Computed properties of Au3Ag3Sn2 (Pm)

Au3Ag3Sn2 was built from Au3Cu3Sn2 (Pm; itself made from Cu3Sn by substitution) by replacing Cu by Ag.

VASP relaxed the cell in PBE, with PBE PAW potentials (Ag, Sn_d, Au), a 500 eV cutoff, Gaussian smearing of 0.1 eV. A copy was also relaxed with the machine-learned potential PET-OMat-S.

Computing times, on virtual CPUs of a shared server
Method | k-points | One run
PBE (VASP) | 7×9×7 | 3 min on 4 CPUs
TPSS (VASP) | 7×9×7 | 6.3 min on 12 CPUs
PET-OMat-S | n/a | under 1 s on 1 CPU
One run is the wall time to compute the 8-atom cell from scratch, at fixed geometry with those k-points, plus any analysis of its bands, orbitals and charges, which differs between methods.

The cell's proportions changed by 22% as it relaxed. The density of states is a broadened average over interpolated bands, and can be 20% or more from the value at the Fermi level itself.

data_Au3Ag3Sn2
_symmetry_space_group_name_H-M 'Pm'
_symmetry_Int_Tables_number 6
_cell_length_a 5.927
_cell_length_b 5.019
_cell_length_c 6.012
_cell_angle_alpha 90
_cell_angle_beta 119.05
_cell_angle_gamma 90
loop_
_atom_site_label
_atom_site_fract_x
_atom_site_fract_y
_atom_site_fract_z
Ag1 0.8379 0.5 0.1534
Ag2 0.1591 0 0.8464
Ag3 0.3278 0.5 0.1533
Sn1 0.3375 0.5 0.6578
Sn2 0.6692 0 0.3468
Au1 0.6651 0 0.851
Au2 0.839 0.5 0.6573
Au3 0.1643 0 0.3341

Property | Method and value
Formation energy (eV/atom) | PBE gives −0.067, PET-OMat-S gives −0.071
Volume per atom (Å³) | PBE gives 19.54, PET-OMat-S gives 19.64
Density of states at E_F (states/eV per atom) | PBE gives 0.31

It has no band gap in PBE.

At 0 K, PET-OMat-S finds almost no stiffness against one strain.